Hexagonal Ta2Nb2CrN5 from first principles

Ta2Nb2CrN5 was derived from Ta2Nb2VN5 (P-6m2; itself made from NbN by substitution) by replacing V by Cr.

How was it computed?
Structure relaxed by r2SCAN in the program VASP. Relaxed separately: PBEsol (Quantum ESPRESSO) and the machine-learned potential PET-OMat-S.

Computing times, on virtual CPUs of a shared Intel Xeon server
Method | k-points | One run
r2SCAN (VASP) | 13×13×2 | not given
PBEsol (Quantum ESPRESSO) | 13×13×2 | 4.2 min on 8 CPUs
LAK (VASP) | 13×13×2 | not given
PET-OMat-S | n/a | under 1 s on 1 CPU
One run is the wall time to compute the 10-atom cell from scratch, at fixed geometry with those k-points, plus any analysis of its bands, orbitals and charges, which differs between methods.

r2SCAN tends to overstate a metal's moments. The density of states is a broadened average over interpolated bands, and can be 20% or more from the value at the Fermi level itself. The spins were started parallel, and another order may lie lower.

What does the calculation predict?
Property | r2SCAN | PBEsol | PET-OMat-S
Formation energy (eV/atom) | −1.125 | −1.163 | −0.996
Spin moment per atom (μB) | 0.10 | 0.04 | n/a
Volume per atom (Å³) | 10.40 | 10.16 | 10.58
Bulk modulus (GPa) | n/a | n/a | 298
Density of states at E_F (states/eV per atom) | 0.25 | 0.30 | n/a

It has no band gap in r2SCAN, and the states at the Fermi level are mainly Cr d.

What is known of its stability?
At 0 K, PET-OMat-S finds no imaginary vibration in a supercell of 40 atoms.

Where are the atoms?
{"space_group": "P-6m2 (No. 187)", "abc_angstrom": [2.922, 2.922, 14.061], "angles": [90, 90, 120], "sites": [["N", "2h", 0.3333, 0.6667, 0.0914], ["N", "2h", 0.3333, 0.6667, 0.2942], ["N", "1d", 0.3333, 0.6667, 0.5], ["Cr", "1e", 0.6667, 0.3333, 0], ["Nb", "2i", 0.6667, 0.3333, 0.3973], ["Ta", "2i", 0.6667, 0.3333, 0.1914]]}